Relaxed structures: KNbO3

Biaxial strain was applied to KNbO3 in the (10-10) plane. Positive strain is tensile. Indices refer to the conventional cell of the ordered crystal (R3m). On the cubic axes of the simpler crystal in which K and Nb aren't told apart, (10-10) is of the type {211}. The atoms and the rest of the lattice relaxed, so that the only stress is the imposed one.

KNbO3 (R3m), -2% biaxial strain in the (10-10) plane, relaxed in PBEsol (VASP):
{"group": "Cm", "cell": {"a": 5.594, "b": 5.543, "c": 4.054, "beta": 91.79}, "sites": [["K", "2a", 0.4757, 0.5, 0.9904], ["Nb", "2a", 0.4711, 0, 0.5058], ["O", "2a", 0.4812, 0, 0.9659], ["O", "4b", 0.2327, 0.2517, 0.4657]]}

KNbO3 (R3m), -1% biaxial strain in the (10-10) plane, relaxed in PBEsol (VASP):
{"group": "Cm", "cell": {"a": 5.623, "b": 5.6, "c": 4.037, "beta": 90.83}, "sites": [["K", "2a", 0.4743, 0.5, 0.9886], ["Nb", "2a", 0.4671, 0, 0.5024], ["O", "2a", 0.4827, 0, 0.9668], ["O", "4b", 0.2347, 0.2509, 0.4678]]}

KNbO3 (R3m), +1% biaxial strain in the (10-10) plane, relaxed in PBEsol (VASP):
{"group": "Cm", "cell": {"a": 5.734, "b": 5.713, "c": 3.963, "beta": 90.78}, "sites": [["K", "2a", 0.0118, 0, 0.981], ["Nb", "2a", 0.4984, 0, 0.4845], ["O", "2a", 0.0339, 0.5, 0.9762], ["O", "4b", 0.2812, 0.2468, 0.4759]]}

KNbO3 (R3m), +2% biaxial strain in the (10-10) plane, relaxed in PBEsol (VASP):
{"group": "Cm", "cell": {"a": 5.783, "b": 5.77, "c": 3.95, "beta": 91.43}, "sites": [["K", "2a", 0.0097, 0, 0.9804], ["Nb", "2a", 0.4953, 0, 0.4826], ["O", "2a", 0.0366, 0.5, 0.9778], ["O", "4b", 0.2824, 0.2446, 0.4763]]}

KNbO3 (R3m), +2% biaxial strain in the (10-10) plane, other dimensions held, relaxed in PBEsol (VASP):
{"group": "Cm", "cell": {"a": 5.742, "b": 5.77, "c": 4.03, "beta": 91.21}, "sites": [["K", "2a", 0.0114, 0, 0.9863], ["Nb", "2a", 0.4982, 0, 0.4968], ["O", "2a", 0.0318, 0.5, 0.968], ["O", "4b", 0.2825, 0.2459, 0.4712]]}
